Relaxed structures: Y2PtTe

Films of Y2PtTe were cut with (10-10) or (11-20) faces. Each has the bulk's composition, and bare surfaces. Indices refer to the conventional cell of the ordered crystal (R-3m). The in-plane lattice was held at the bulk's, and all atoms relaxed.

The (10-10) surface of Y2PtTe (R-3m), 10.6 Å film, relaxed in r2SCAN:
36
Lattice="21.7912 0 0 0 4.1517 0 0 0 22.4439" pbc="T T F"
Pt 7.133 2.076 6.434
Y 13.452 2.076 6.537
Te 18.23 2.076 6.636
Y 1.509 2.076 6.987
Te 3.69 0 7.344
Y 8.51 0 7.565
Pt 14.803 0 7.586
Y 19.969 0 8.051
Te 10.934 2.076 8.253
Y 5.686 2.076 8.762
Y 16.267 2.076 8.967
Pt 21.708 2.076 9.108
Y 13.143 0 9.771
Y 1.611 0 10.04
Pt 7.219 0 10.014
Te 18.089 0 10.46
Y 8.893 2.076 10.919
Te 3.632 2.076 11.222
Pt 14.527 2.076 11.222
Y 20.162 2.076 11.525
Te 10.966 0 11.984
Pt 0.045 0 12.43
Y 5.653 0 12.404
Y 15.912 0 12.673
Pt 7.347 2.076 13.335
Y 12.788 2.076 13.477
Y 1.577 2.076 13.682
Te 18.121 2.076 14.191
Y 9.086 0 14.393
Pt 14.251 0 14.857
Y 20.545 0 14.879
Te 3.573 0 15.1
Y 5.755 2.076 15.457
Te 10.825 2.076 15.808
Y 15.603 2.076 15.907
Pt 0.131 2.076 16.01

The (10-10) surface of Y2PtTe (R-3m), 10.6 Å film, relaxed in PBEsol:
36
Lattice="21.6148 0 0 0 4.0893 0 0 0 22.4439" pbc="T T F"
Pt 7.021 2.045 6.501
Y 13.375 2.045 6.606
Te 18.094 2.045 6.717
Y 1.482 2.045 7.072
Te 3.678 0 7.4
Y 8.409 0 7.612
Pt 14.752 0 7.621
Y 19.816 0 8.151
Te 10.849 2.045 8.271
Y 5.626 2.045 8.823
Y 16.161 2.045 9.028
Pt 21.536 2.045 9.213
Y 13.042 0 9.757
Y 1.657 0 10.033
Pt 7.162 0 10.074
Te 17.937 0 10.504
Y 8.878 2.045 10.859
Te 3.602 2.045 11.222
Pt 14.41 2.045 11.222
Y 19.941 2.045 11.585
Te 10.883 0 11.94
Pt 0.043 0 12.37
Y 5.548 0 12.411
Y 15.777 0 12.687
Pt 7.284 2.045 13.231
Y 12.659 2.045 13.416
Y 1.579 2.045 13.621
Te 17.971 2.045 14.173
Y 9.003 0 14.293
Pt 14.068 0 14.822
Y 20.41 0 14.832
Te 3.527 0 15.044
Y 5.723 2.045 15.372
Te 10.725 2.045 15.726
Y 15.444 2.045 15.837
Pt 0.184 2.045 15.943

The (11-20) surface of Y2PtTe (R-3m), 10.2 Å film, relaxed in r2SCAN:
20
Lattice="7.649 -0.0159 0 -2.2392 6.8334 0 0 0 21.1786" pbc="T T F"
Te 3.825 -0.008 6.191
Pt -1.12 3.417 6.455
Y 1.164 1.612 6.701
Y 4.246 5.206 6.701
Y 5.453 1.749 8.388
Y -0.043 5.068 8.388
Pt 0 0 8.481
Te 2.705 3.409 8.557
Te 3.825 -0.008 10.589
Y 1.068 1.541 10.589
Pt -1.12 3.417 10.589
Y 4.342 5.276 10.589
Te 2.705 3.409 12.622
Pt 0 0 12.698
Y 5.453 1.749 12.791
Y -0.043 5.068 12.791
Y 1.164 1.612 14.477
Y 4.246 5.206 14.477
Pt -1.12 3.417 14.724
Te 3.825 -0.008 14.988

The (11-20) surface of Y2PtTe (R-3m), 10.2 Å film, relaxed in PBEsol:
20
Lattice="7.5819 0 0 -2.2056 6.7308 0 0 0 21.1786" pbc="T T F"
Te 3.791 0 6.277
Pt -1.103 3.365 6.502
Y 1.148 1.6 6.748
Y 4.228 5.131 6.748
Y 5.394 1.744 8.436
Y -0.018 4.987 8.436
Pt 0 0 8.534
Te 2.688 3.365 8.586
Te 3.791 0 10.589
Y 1.081 1.561 10.589
Pt -1.103 3.365 10.589
Y 4.296 5.169 10.589
Pt 0 0 12.645
Te 2.688 3.365 12.592
Y 5.394 1.744 12.742
Y -0.018 4.987 12.742
Y 1.148 1.6 14.43
Y 4.228 5.131 14.43
Pt -1.103 3.365 14.677
Te 3.791 0 14.902
